Crystal record: Hf4Nb3 (Imm2)

The starting structure is that of Hf (Fm-3m), with 3/7 of the Hf replaced by Nb in one ordered arrangement.

LDA: plane-wave DFT (VASP), gave the structure
PET-OMat-S: machine-learned potential, relaxed for itself

Computing times, on virtual CPUs of a shared server
Method | k-points | One run
LDA (VASP) | 12×12×12 | 3.4 min on 8 CPUs
r2SCAN+rVV10 (VASP) | 12×12×12 | 6.2 min on 16 CPUs
PET-OMat-S | n/a | under 1 s on 1 CPU
One run is the wall time to compute the 7-atom cell from scratch, at fixed geometry with those k-points, plus any analysis of its bands, orbitals and charges, which differs between methods.

A machine-learned potential finds that this structure, once disturbed, distorts and gains at least 98 meV per atom. The density of states is a broadened average over interpolated bands, and can be 20% or more from the value at the Fermi level itself.

The crystal is orthorhombic (Imm2). Its primitive cell in extended XYZ format, in Å:
7
Lattice="-2.8656 0 0 0 4.735 0 1.4328 -2.3675 -9.8662" pbc="T T T"
Nb -1.433 2.367 -1.381
Nb 0 0 -2.78
Nb 0 0 -8.537
Hf 0 0 -0.053
Hf -1.433 2.367 -4.133
Hf 0 0 -5.633
Hf -1.433 2.367 -7.081

Property | Method and value
Formation energy (eV/atom) | LDA gives 0.162, PET-OMat-S gives 0.167
Volume per atom (Å³) | LDA gives 19.12, PET-OMat-S gives 20.68
Density of states at E_F (states/eV per atom) | LDA gives 1.32

It has no band gap in LDA, and the states at the Fermi level are mainly Hf d and Nb d.

At 0 K, PET-OMat-S finds it unstable, with imaginary vibration at the zone centre (down to 72i cm⁻¹). In LDA it is unstable against its elements.